Relaxed structures: GeSiC2

One point defect at a time was put into GeSiC2: C vacancy; Si-on-C antisite; Ge-on-Si antisite. The perfect cell has 32 atoms. Its lattice was held, and the atoms relaxed.

A neutral C vacancy in GeSiC2 (P-4m2), 32-atom cell, spin-polarized, relaxed in PBE (GPAW):
{"group": "Fmm2", "cell": {"a": 12.734, "b": 12.734, "c": 8.99}, "sites": [["C", "4a", 0, 0, 0.0067], ["C", "8b", 0.25, 0.25, 0.0075], ["C", "8c", 0, 0.2446, 0.0051], ["C", "8d", 0.247, 0, 0.0079], ["C", "16e", 0.1242, 0.1242, 0.2452], ["C", "16e", 0.1245, 0.1241, 0.7389], ["Ge", "8d", 0.1207, 0, 0.3881], ["Ge", "8d", 0.124, 0, 0.8725], ["Ge", "16e", 0.1249, 0.2494, 0.8738], ["Si", "8c", 0, 0.1227, 0.1268], ["Si", "8c", 0, 0.1314, 0.6187], ["Si", "16e", 0.2487, 0.1241, 0.1253]]}

A neutral Si-on-C antisite in GeSiC2 (P-4m2), 32-atom cell, relaxed in PBE (GPAW):
{"group": "Fmm2", "cell": {"a": 12.734, "b": 12.734, "c": 8.99}, "sites": [["C", "4a", 0, 0, 0.0077], ["C", "8b", 0.25, 0.25, 0.0077], ["C", "8c", 0, 0.2441, 0.0074], ["C", "8d", 0.2457, 0, 0.0073], ["C", "16e", 0.1272, 0.1276, 0.2375], ["C", "16e", 0.1272, 0.1279, 0.7475], ["Ge", "8d", 0.1226, 0, 0.8752], ["Ge", "8d", 0.1395, 0, 0.3591], ["Ge", "16e", 0.1264, 0.2485, 0.3779], ["Si", "4a", 0, 0, 0.5053], ["Si", "8c", 0, 0.1223, 0.1246], ["Si", "8c", 0, 0.1418, 0.6403], ["Si", "16e", 0.2494, 0.1264, 0.623]]}

A neutral Ge-on-Si antisite in GeSiC2 (P-4m2), 32-atom cell, relaxed in PBE (GPAW):
{"group": "I-42m", "cell": {"a": 9.004, "c": 8.99}, "sites": [["C", "8i", 0.1243, 0.1243, 0.8823], ["C", "8i", 0.1299, 0.1299, 0.3776], ["C", "16j", 0.1244, 0.3748, 0.6169], ["Ge", "2b", 0, 0, 0.5], ["Ge", "16j", 0.0003, 0.2511, 0.2489], ["Si", "2a", 0, 0, 0], ["Si", "4c", 0, 0.5, 0], ["Si", "8i", 0.2488, 0.2488, 0.9996]]}
